Monoclinic Gd4Pd4Ge3 from first principles

The starting structure is that of Ce4Rh4Si3 (C2/c), with Ce replaced by Gd, Rh replaced by Pd, and Si replaced by Ge.

VASP relaxed the atoms and the lattice in PBE+U, with PBE PAW potentials (Ge_d, Pd, Gd), a 520 eV cutoff, Gaussian smearing of 0.1 eV, U = 6 eV on Gd f and 5×4×5 k-points along the computed cell's own vectors. The spins are collinear and spin–orbit coupling is left out, so no moment has an orbital part. An atom's moment is the part within a sphere round it, so the atoms' moments needn't add up to the cell's. In a test, a search of spin orders like the one below ended with antiparallel spins for three in four known antiferromagnets, and with parallel ones for seven in eight ferromagnets.

Computing times, on virtual CPUs of a shared Intel Xeon server
Method | k-points | Work | Runs | Total CPU time
PBE+U (VASP) | 5×4×5 | 1 cell of 22 atoms, relaxed | 4 | 76 h
A total includes any relaxation, mostly from another method's geometry, and further runs for band edges, spin states, other properties or references, whose cells and meshes can differ.

The PBE+U formation energy is against the pure elements, each relaxed by the same method, and has no fitted corrections. In a test on known compounds, such values lay typically 0.05 eV per atom from measured enthalpies, and over 0.18 in one case of ten. It doesn't show whether the crystal is stable against other compounds.

The crystal is monoclinic, C2/c (No. 15), with a = 21.590 Å, b = 5.625 Å, c = 7.967 Å, β = 109.3°. These and the sites are of the conventional cell, and the computed one has 22 atoms.

Element | Site | Position | Spin moment in PBE+U (μB)
Ge | 8f | 0.1679, 0.1153, 0.5396 | −0.02
Ge | 4e | 0, 0.6772, 1/4 | −0.04
Pd | 8f | 0.0647, 0.6248, 0.0114 | −0.01
Pd | 8f | 0.2257, 0.1488, 0.2990 | −0.02
Gd | 8f | 0.3294, 0.1184, 0.1082 | 6.95
Gd | 8f | 0.0672, 0.1380, 0.1627 | 6.99

Net spin moment of the 22-atom cell: PBE+U gives 58.74 μB
Formation energy: PBE+U gives −0.870 eV/atom
Volume: PBE+U gives 20.75 Å³ per atom

In PBE+U the state given has parallel spins, and no gap or one of under 0.1 eV. Its spins started with sizes of 7 μB on Gd. The crystal was first relaxed from a start with parallel spins, and two other patterns of signs were then tried at that geometry. The first state is the one given. The nearest other had antiparallel spins that don't cancel, with a net moment of 44.27 μB for this cell, and lay 4 meV per atom of Gd above it. So small a difference leaves the true order open. The relaxation kept the symmetry of the atoms and their starting spins. Any distortions of under 0.02 Å were then averaged out.